Relaxed structures: Sc5Si2As

One point defect at a time was put into Sc5Si2As: Sc vacancy (14-fold site); As vacancy. The perfect cell has 32 atoms. Its lattice was held, and the atoms relaxed.

Sc5Si2As (Fmmm), relaxed in r2SCAN (VASP):
{"group": "Fmmm", "cell": {"a": 10.042, "b": 10.042, "c": 12.405}, "sites": [["As", "8f", 0.25, 0.25, 0.25], ["Sc", "8e", 0.25, 0.25, 0], ["Sc", "16m", 0, 0.1626, 0.354], ["Sc", "16n", 0.1628, 0, 0.1459], ["Si", "8g", 0.1323, 0, 0.5], ["Si", "8h", 0, 0.1324, 0]]}

Sc5Si2As (started in Fmmm), relaxed in PBEsol (VASP) (doubtful: it relaxed to a cell whose proportions differ from the given one's by over 8%):
{"group": "I4/mcm", "cell": {"a": 7.013, "c": 12.312}, "sites": [["As", "4a", 0, 0, 0.25], ["Sc", "4c", 0, 0, 0], ["Sc", "16l", 0.1647, 0.3353, 0.1465], ["Si", "8h", 0.1303, 0.3697, 0.5]]}

A neutral Sc vacancy (14-fold site) in Sc5Si2As (Fmmm), 32-atom cell, relaxed in r2SCAN (VASP):
{"group": "C2/m", "cell": {"a": 10.042, "b": 12.405, "c": 10.042, "beta": 90.0}, "sites": [["As", "4g", 0, 0.2615, 0], ["As", "4h", 0, 0.2499, 0.5], ["Sc", "2b", 0, 0.5, 0], ["Sc", "2c", 0, 0, 0.5], ["Sc", "2d", 0, 0.5, 0.5], ["Sc", "8j", 0.083, 0.1417, 0.237], ["Sc", "8j", 0.0844, 0.3537, 0.7497], ["Sc", "8j", 0.2379, 0.1426, 0.9178], ["Sc", "8j", 0.2494, 0.3539, 0.4146], ["Si", "4i", 0.1221, 0.5, 0.2497], ["Si", "4i", 0.1228, 0, 0.7437], ["Si", "4i", 0.2435, 0.5, 0.8766], ["Si", "4i", 0.2497, 0, 0.3787]]}

A neutral Sc vacancy (14-fold site) in Sc5Si2As (Fmmm), 32-atom cell, relaxed in PBEsol (VASP) (doubtful: it relaxed to a cell whose proportions differ from the given one's by over 8%):
{"group": "C2/m", "cell": {"a": 9.918, "b": 12.312, "c": 9.918, "beta": 90.0}, "sites": [["As", "4g", 0, 0.2621, 0], ["As", "4h", 0, 0.2489, 0.5], ["Sc", "2b", 0, 0.5, 0], ["Sc", "2c", 0, 0, 0.5], ["Sc", "2d", 0, 0.5, 0.5], ["Sc", "8j", 0.0814, 0.1422, 0.238], ["Sc", "8j", 0.0833, 0.3526, 0.7492], ["Sc", "8j", 0.2393, 0.1433, 0.9193], ["Sc", "8j", 0.2488, 0.3531, 0.4155], ["Si", "4i", 0.1224, 0.5, 0.249], ["Si", "4i", 0.1244, 0, 0.7447], ["Si", "4i", 0.2441, 0.5, 0.8754], ["Si", "4i", 0.2494, 0, 0.3781]]}

A neutral As vacancy in Sc5Si2As (Fmmm), 32-atom cell, relaxed in r2SCAN (VASP):
{"group": "C222", "cell": {"a": 10.042, "b": 12.405, "c": 10.042}, "sites": [["As", "2b", 0, 0.5, 0], ["As", "2c", 0, 0.5, 0.5], ["As", "2d", 0, 0, 0.5], ["Sc", "4g", 0, 0.206, 0], ["Sc", "4h", 0, 0.2367, 0.5], ["Sc", "8l", 0.0811, 0.3921, 0.2463], ["Sc", "8l", 0.1049, 0.0928, 0.2582], ["Sc", "8l", 0.2225, 0.3889, 0.9134], ["Sc", "8l", 0.2378, 0.3921, 0.5861], ["Si", "4k", 0.25, 0.25, 0.1189], ["Si", "4k", 0.25, 0.25, 0.3804], ["Si", "8l", 0.1086, 0.2369, 0.7517]]}

A neutral As vacancy in Sc5Si2As (Fmmm), 32-atom cell, relaxed in PBEsol (VASP) (doubtful: it relaxed to a cell whose proportions differ from the given one's by over 8%):
{"group": "C222", "cell": {"a": 9.918, "b": 12.312, "c": 9.918}, "sites": [["As", "2b", 0, 0.5, 0], ["As", "2c", 0, 0.5, 0.5], ["As", "2d", 0, 0, 0.5], ["Sc", "4g", 0, 0.2464, 0], ["Sc", "4h", 0, 0.2529, 0.5], ["Sc", "8l", 0.086, 0.3966, 0.2492], ["Sc", "8l", 0.0864, 0.104, 0.256], ["Sc", "8l", 0.2441, 0.3964, 0.9135], ["Sc", "8l", 0.249, 0.1031, 0.5869], ["Si", "4k", 0.25, 0.25, 0.1188], ["Si", "4k", 0.25, 0.25, 0.3819], ["Si", "8l", 0.1189, 0.2496, 0.7511]]}
